Relaxed structures: K2ScSbTe4

In K2ScSbTe4, a fraction x of the Te atoms was replaced by S. Every composition used one cell of 8 atoms with 4 of these sites, and the atoms and the lattice relaxed.

K2ScSbTe4 (P2/m), relaxed in optB86b-vdW (VASP):
{"group": "P2/m", "cell": {"a": 7.64, "b": 4.361, "c": 8.459, "beta": 107.05}, "sites": [["K", "1a", 0, 0, 0], ["K", "1e", 0.5, 0.5, 0], ["Sb", "1g", 0.5, 0, 0.5], ["Sc", "1f", 0, 0.5, 0.5], ["Te", "2m", 0.2238, 0, 0.701], ["Te", "2n", 0.2522, 0.5, 0.2939]]}

K2ScSbTe3S (Pm), relaxed in PBEsol (our DFT code):
{"group": "Pm", "cell": {"a": 7.454, "b": 4.184, "c": 8.252, "beta": 106.28}, "sites": [["K", "1a", 0.0117, 0, 0.9917], ["K", "1b", 0.4763, 0.5, 0.9778], ["S", "1a", 0.2044, 0, 0.6831], ["Sb", "1a", 0.5033, 0, 0.4978], ["Sc", "1b", 0.025, 0.5, 0.5313], ["Te", "1a", 0.7791, 0, 0.3074], ["Te", "1b", 0.2519, 0.5, 0.2939], ["Te", "1b", 0.7483, 0.5, 0.717]]}

K2ScSbTe2S2 (P2/m), unstable to distortion according to a learned potential, relaxed in PBEsol (our DFT code):
{"group": "P2/m", "cell": {"a": 7.182, "b": 4.148, "c": 8.175, "beta": 107.96}, "sites": [["K", "1a", 0, 0, 0], ["K", "1e", 0.5, 0.5, 0], ["S", "2n", 0.2526, 0.5, 0.3253], ["Sb", "1g", 0.5, 0, 0.5], ["Sc", "1f", 0, 0.5, 0.5], ["Te", "2m", 0.2303, 0, 0.7142]]}

K2ScSbTe2S2 (P2/m), unstable to distortion according to a learned potential, relaxed in optB86b-vdW (VASP):
{"group": "P2/m", "cell": {"a": 7.233, "b": 4.178, "c": 8.189, "beta": 107.99}, "sites": [["K", "1a", 0, 0, 0], ["K", "1e", 0.5, 0.5, 0], ["S", "2n", 0.2512, 0.5, 0.321], ["Sb", "1g", 0.5, 0, 0.5], ["Sc", "1f", 0, 0.5, 0.5], ["Te", "2m", 0.2298, 0, 0.7151]]}

K2ScSbTeS3 (Pm), relaxed in PBEsol (our DFT code):
{"group": "Pm", "cell": {"a": 7.028, "b": 4.003, "c": 7.848, "beta": 108.09}, "sites": [["K", "1a", 0.9801, 0, 0.0003], ["K", "1b", 0.5114, 0.5, 0.04], ["S", "1a", 0.789, 0, 0.3026], ["S", "1b", 0.2424, 0.5, 0.2987], ["S", "1b", 0.7462, 0.5, 0.6749], ["Sb", "1a", 0.5034, 0, 0.4933], ["Sc", "1b", 0.9881, 0.5, 0.4755], ["Te", "1a", 0.2395, 0, 0.7146]]}

K2ScSbS4 (P2/m), relaxed in PBEsol (our DFT code):
{"group": "P2/m", "cell": {"a": 6.826, "b": 3.887, "c": 7.517, "beta": 107.02}, "sites": [["K", "1a", 0, 0, 0], ["K", "1e", 0.5, 0.5, 0], ["S", "2m", 0.2199, 0, 0.6947], ["S", "2n", 0.2515, 0.5, 0.2987], ["Sb", "1g", 0.5, 0, 0.5], ["Sc", "1f", 0, 0.5, 0.5]]}

K2ScSbS4 (P2/m), relaxed in optB86b-vdW (VASP):
{"group": "P2/m", "cell": {"a": 6.868, "b": 3.909, "c": 7.551, "beta": 107.04}, "sites": [["K", "1a", 0, 0, 0], ["K", "1e", 0.5, 0.5, 0], ["S", "2m", 0.2197, 0, 0.6962], ["S", "2n", 0.2504, 0.5, 0.2969], ["Sb", "1g", 0.5, 0, 0.5], ["Sc", "1f", 0, 0.5, 0.5]]}
